Relaxed structures: CaGa4O7

One point defect at a time was put into CaGa4O7: O vacancy (site 3 of 4); Ga vacancy (site 2 of 2). The perfect cell has 24 atoms. Its lattice was held, and the atoms relaxed.

CaGa4O7 (C2/c), relaxed in PBE:
{"group": "C2/c", "cell": {"a": 13.274, "b": 9.223, "c": 5.681, "beta": 104.46}, "sites": [["Ca", "4e", 0, 0.2912, 0.75], ["Ga", "8f", 0.1211, 0.0647, 0.2453], ["Ga", "8f", 0.1598, 0.4155, 0.3157], ["O", "4e", 0, 0.0356, 0.75], ["O", "8f", 0.1127, 0.2515, 0.1355], ["O", "8f", 0.114, 0.4324, 0.5978], ["O", "8f", 0.1929, 0.0611, 0.5798]]}

A neutral O vacancy (site 3 of 4) in CaGa4O7 (C2/c), 24-atom cell, relaxed in PBE:
23
Lattice="-1.4322 0 5.498 6.6369 -4.6114 0.0167 6.6369 4.6114 0.0167" pbc="T T T"
O 7.896 -0.565 0.48
O 2.434 0.583 0.48
O 7.94 2.315 0.744
Ga 4.34 0.643 0.911
O 6.286 -4.301 1.385
Ca 6.219 -1.956 1.448
Ga 1.283 -0.588 1.412
Ga 11.329 -0.644 1.394
Ga 8.315 0.783 1.71
O 4.708 2.216 1.907
O 10.107 0.508 2.293
O 4.529 -0.561 2.387
O 1.704 -0.572 3.264
O 7.346 0.631 3.286
O 7.222 -2.307 3.521
Ga 3.515 -0.629 4.005
Ca 5.698 1.978 4.031
Ga 0.5 0.594 4.147
Ga 10.548 0.618 4.145
O 5.522 4.284 4.098
Ga 7.57 -0.784 4.495
O 3.88 -2.294 4.798
O 9.377 -0.576 5.061

A neutral Ga vacancy (site 2 of 2) in CaGa4O7 (C2/c), 24-atom cell, spin-polarized, relaxed in PBE:
23
Lattice="-1.4322 0 5.498 6.6369 -4.6114 0.0167 6.6369 4.6114 0.0167" pbc="T T T"
O 8.023 -0.583 0.591
O 8.06 2.27 0.688
O 2.465 0.807 0.878
Ga 4.325 0.73 1.074
O 6.219 -4.38 1.207
Ca 6.35 -2.01 1.233
Ga 1.282 -0.59 1.154
Ga 11.226 -0.696 1.329
Ga 8.337 0.822 1.775
O 4.793 2.267 2.022
O 4.719 -0.658 2.292
O 10.162 0.493 2.325
O 1.82 -0.52 2.985
O 7.383 0.761 3.355
O 6.813 -2.093 3.499
Ga 3.511 -0.801 3.728
Ga 10.565 0.576 4.169
Ca 5.552 1.904 4.176
Ga 7.531 -0.714 4.499
O 5.494 4.259 4.542
O 3.741 -2.328 4.748
O 9.339 -0.659 5.008
O 3.849 0.546 4.996
